Crystal record: Sc2In2Se5S (Cm)

This crystal was built from YInSe3 (P3m1) by replacing 16.7% of the Se by S in an ordered pattern, then replacing Y by Sc.

The DFT code relaxed the cell in rVV10, with the DFT code's soft PAW datasets, plane waves to 420 eV, Gaussian smearing of 0.02 eV. A copy was also relaxed with the hybrid HSE06+D3(BJ) and r2SCAN+D3(BJ).

Computing times, on virtual CPUs of a shared AMD EPYC server
Method | k-points | One run
rVV10 | 6×4×6 | 98 s on 1 CPU
r2SCAN+D3(BJ) | 6×4×6 | 89 s on 1 CPU
r2SCAN0 | 3×2×3 | 1.7 min on 2 CPUs
HSE06+D3(BJ) | 4×3×4 | 2.3 min on 2 CPUs
One run is the wall time to compute the 10-atom cell from scratch, at fixed geometry with those k-points, plus any analysis of its bands, orbitals and charges, which differs between methods. Semilocal runs correct the energies, forces and stresses of HSE06+D3(BJ) for a coarse k-mesh, and a single run's time leaves them out.

The formation energy's elemental references include the S8 molecule. HSE06+D3(BJ): In tests on layered crystals, this functional made a layer's own lattice about 1% too small, and put the layers about 3% too close. The HSE06+D3(BJ) k-mesh is coarse, which can put its gap about 0.05 eV off. The geometry comes from the rVV10 functional, which tends to make lattice constants too large, by up to about 3%.

Property | rVV10 | HSE06+D3(BJ) | r2SCAN+D3(BJ)
Band gap (eV) | 0.55 | 1.68 | 1.13
Formation energy (eV/atom) | −1.097 | −1.313 | −1.335
Volume per atom (Å³) | 26.87 | 24.91 | 26.04
Bulk modulus (GPa) | 37 | n/a | 36

In rVV10 the gap is direct; the valence edge is mainly Se p. r2SCAN0 typically makes a semiconductor's gap 0.7 eV too wide. The hybrid r2SCAN0 in a DFT program disagrees on the band gap, giving 2.39 eV.

At 0 K, rVV10 finds no imaginary vibration at the zone centre.

data_Sc2In2Se5S
_symmetry_space_group_name_H-M 'Cm'
_symmetry_Int_Tables_number 8
_cell_length_a 20.427
_cell_length_b 4.021
_cell_length_c 6.955
_cell_angle_alpha 90
_cell_angle_beta 109.85
_cell_angle_gamma 90
loop_
_atom_site_label
_atom_site_fract_x
_atom_site_fract_y
_atom_site_fract_z
S1 0.7294 0 0.7294
Se1 0.2187 0 0.2175
Se2 0.4196 0 0.7536
Se3 0.9202 0 0.2544
Se4 0.5714 0 0.2383
Se5 0.0721 0 0.7386
Sc1 0.0019 0 0.0015
Sc2 0.5026 0 0.5039
In1 0.2849 0 0.6192
In2 0.7858 0 0.1169